Computed properties of CsTlCu2F4 (I222)

This crystal was built from CsTlCu2Cl4 (I222) by replacing Cl by F.

VASP relaxed the cell in r2SCAN, with PBE PAW potentials (F, Cu, Cs_sv, Tl_d), a 520 eV cutoff, Gaussian smearing of 0.02 eV. A copy was also relaxed with the hybrid HSE06 (VASP), PBEsol (VASP) and the machine-learned potential PET-MAD-S 1.6+D3(BJ).

Computing times, on virtual CPUs of a shared Intel Xeon server
Method | k-points | One run
r2SCAN (VASP) | 5×5×5 | not given
r2SCAN (GPAW) | 5×5×5 | 8.9 min on 8 CPUs
PBEsol (VASP) | 5×5×5 | not given
HSE06 (VASP) | 3×3×3 | not given
PET-MAD-S 1.6+D3(BJ) | n/a | under 1 s on 1 CPU
One run is the wall time to compute the 8-atom cell from scratch, at fixed geometry with those k-points, plus any analysis of its bands, orbitals and charges, which differs between methods. Semilocal runs correct the energies, forces and stresses of HSE06 (VASP) for a coarse k-mesh, and a single run's time leaves them out.

Spin-orbit coupling is left out of the properties listed below, though the crystal holds Tl. The HSE06 k-mesh is coarse, which can put its gap about 0.05 eV off.

Band gap (eV): r2SCAN gives 2.32, HSE06 gives 3.55, PBEsol gives 2.01
Formation energy (eV/atom): r2SCAN gives −1.798, HSE06 gives −1.763, PBEsol gives −1.589, PET-MAD-S 1.6+D3(BJ) gives −1.780
Volume per atom (Å³): r2SCAN gives 19.89, HSE06 gives 21.64, PBEsol gives 19.67, PET-MAD-S 1.6+D3(BJ) gives 19.47
Harmonic-mean electron mass (m_e): r2SCAN gives 1.247, PBEsol gives 1.294
Harmonic-mean hole mass (m_e): r2SCAN gives 2.07, PBEsol gives 2.12

In r2SCAN the gap is indirect; the valence edge is mainly Cu d; the conduction edge is mainly Cu d and F p.

At 0 K, PET-MAD-S 1.6+D3(BJ) finds almost no stiffness against one strain.

data_CsTlCu2F4
_symmetry_space_group_name_H-M 'I222'
_symmetry_Int_Tables_number 23
_cell_length_a 6.237
_cell_length_b 6.761
_cell_length_c 7.549
_cell_angle_alpha 90
_cell_angle_beta 90
_cell_angle_gamma 90
loop_
_atom_site_label
_atom_site_fract_x
_atom_site_fract_y
_atom_site_fract_z
F1 0.2903 0.1868 0.2845
Cu1 0 0.5 0.196
Cs1 0 0 0
Tl1 0 0 0.5

Cs has 8 F at 2.97 to 3.08 Å; Tl has 4 F at 2.74 Å.